TaMo2C2 (R-3m)

TaMo2C2 was modelled from VMo2C2 (R-3m) by replacing V by Ta.

How was it computed?
We optimised the atoms and lattice with plane-wave r2SCAN in our DFT code, keeping the symmetry. For comparison we relaxed it with the hybrid HSE06 (our DFT code), PBEsol (our DFT code) and the machine-learned potential SevenNet-l3i5.

Computing times, on virtual CPUs of a shared AMD EPYC server
Method | k-points | One run
r2SCAN (our DFT code) | 15×15×15 | 77 s on 1 CPU
r2SCAN (VASP) | 15×15×15 | not given
PBEsol (our DFT code) | 15×15×15 | 39 s on 1 CPU
SCAN+rVV10 (VASP) | 15×15×15 | not given
r2SCAN+rVV10 (our DFT code) | 15×15×15 | 45 s on 1 CPU
HISS (our DFT code) | 12×12×12 | 37 s on 8 CPUs
HSE06 (our DFT code) | 12×12×12 | 38 s on 8 CPUs
RPA@PBEsol (VASP) | n/a | not given
SevenNet-l3i5 | n/a | under 1 s on 1 CPU
PBEsol+DMFT (w2dynamics) | 12×12×12 | not given
One run is the wall time to compute the 5-atom cell from scratch, at fixed geometry with those k-points, plus any analysis of its bands, orbitals and charges, which differs between methods. The RPA's time for a cell covers about twenty starts of its program, on the primitive cell and several k-meshes, which count as one run. DMFT's k-points and times are for primitive cells, which can have fewer atoms, and one run covers its bands and all the iterations of its loop.

The formation energy's elemental references include diamond-cubic C. HSE06 tends to make a metal's bands too wide and its moments too large, so a GGA is often nearer to measurement. The density of states is a broadened average over interpolated bands, and can be 20% or more from the value at the Fermi level itself.

Where are the atoms?
The crystal is trigonal (R-3m). Its primitive cell in JSON:
{"lattice_angstrom": [[-3.0555, 0.0, 0.0], [1.5277, -2.6461, 0.0], [1.5277, 0.882, 7.3926]], "species": ["C", "C", "Ta", "Mo", "Mo"], "fractional": [[0.7867, 0.3933, 0.18], [0.2133, 0.6067, 0.82], [0.0, 0.0, 0.0], [0.4406, 0.2203, 0.6609], [0.5594, 0.7797, 0.3391]]}

What is known of its stability?
At 0 K, PBEsol finds no imaginary vibration at the zone centre. The RPA's numerical error is about 5 meV per atom in a crystal with a clear gap and 15 in one without (40 in a magnetic metal), or at times three times that, so it doesn't resolve smaller differences. In RPA@PBEsol (VASP), at the r2SCAN geometry and so with some strain energy, this crystal's formation energy from the elements is −0.327 eV/atom.

What does the calculation predict?
Property | r2SCAN | HSE06 | PBEsol | SevenNet-l3i5
Formation energy (eV/atom) | −0.335 | −0.314 | −0.335 | −0.324
Volume per atom (Å³) | 11.95 | 11.76 | 11.75 | 12.21
Bulk modulus (GPa) | n/a | n/a | 305 | 288
Density of states at E_F (states/eV per atom) | 0.46 | 0.36 | 0.47 | n/a
Shear modulus (GPa) | n/a | n/a | 131 | 101
Debye temperature from elasticity (K) | n/a | n/a | 501 | 444
Highest phonon at Γ (cm⁻¹) | n/a | n/a | 689 | 604

It has no band gap in r2SCAN, and the states at the Fermi level are mainly Mo d. It has none in HISS or HSE06 either. Dynamical mean-field theory (PBEsol+DMFT in w2dynamics; U = 3.2 eV and J = 0.53 eV on Mo d) describes the paramagnet at 600 K. Such results depend on U and J. The paramagnet is a Fermi liquid. It has a mass enhancement of 1.1 and no large unscreened d moment.